Relaxed structures: NbSn2S4Se2

One point defect at a time was put into NbSn2S4Se2: S-on-Se antisite (next to 3 Nb); Sn interstitial. The perfect cell has 36 atoms. Its lattice was held, and the atoms relaxed.

A neutral S-on-Se antisite (next to 3 Nb) in NbSn2S4Se2 (P3m1), 36-atom cell, relaxed in PBE+D3(BJ):
{"group": "P3m1", "cell": {"a": 7.216, "c": 17.571}, "sites": [["Nb", "1c", "2/3", "1/3", 0.3302], ["Nb", "3d", 0.1624, 0.3248, 0.3286], ["S", "1a", 0, 0, 0.0955], ["S", "1a", 0, 0, 0.4121], ["S", "1a", 0, 0, 0.747], ["S", "1b", "1/3", "2/3", 0.2509], ["S", "1b", "1/3", "2/3", 0.5759], ["S", "3d", 0.0002, 0.5001, 0.0956], ["S", "3d", 0.3316, 0.1658, 0.5753], ["S", "3d", 0.3347, 0.1673, 0.2481], ["S", "3d", 0.5006, 0.0013, 0.7464], ["Se", "1b", "1/3", "2/3", 0.915], ["Se", "3d", 0.001, 0.5005, 0.4209], ["Se", "3d", 0.3335, 0.1668, 0.9151], ["Sn", "1c", "2/3", "1/3", 0.01], ["Sn", "1c", "2/3", "1/3", 0.66], ["Sn", "3d", 0.1666, 0.3332, 0.6614], ["Sn", "3d", 0.1667, 0.3333, 0.0098]]}

A neutral Sn interstitial in NbSn2S4Se2 (P3m1), 36-atom cell, relaxed in PBE+D3(BJ):
{"group": "P3m1", "cell": {"a": 7.216, "c": 17.571}, "sites": [["Nb", "1a", 0, 0, 0.3279], ["Nb", "3d", 0, 0.5, 0.3276], ["S", "1b", "1/3", "2/3", 0.108], ["S", "1b", "1/3", "2/3", 0.737], ["S", "1c", "2/3", "1/3", 0.2481], ["S", "1c", "2/3", "1/3", 0.5648], ["S", "3d", 0.1667, 0.3335, 0.2483], ["S", "3d", 0.1691, 0.3383, 0.5612], ["S", "3d", 0.3299, 0.165, 0.1096], ["S", "3d", 0.3383, 0.1691, 0.7362], ["Se", "1b", "1/3", "2/3", 0.4187], ["Se", "1c", "2/3", "1/3", 0.9271], ["Se", "3d", 0.1779, 0.3559, 0.9247], ["Se", "3d", 0.334, 0.167, 0.4191], ["Sn", "1a", 0, 0, 0.0236], ["Sn", "1a", 0, 0, 0.6401], ["Sn", "1a", 0, 0, 0.8324], ["Sn", "3d", 0.0054, 0.5027, 0.6481], ["Sn", "3d", 0.5036, 0.0072, 0.0264]]}
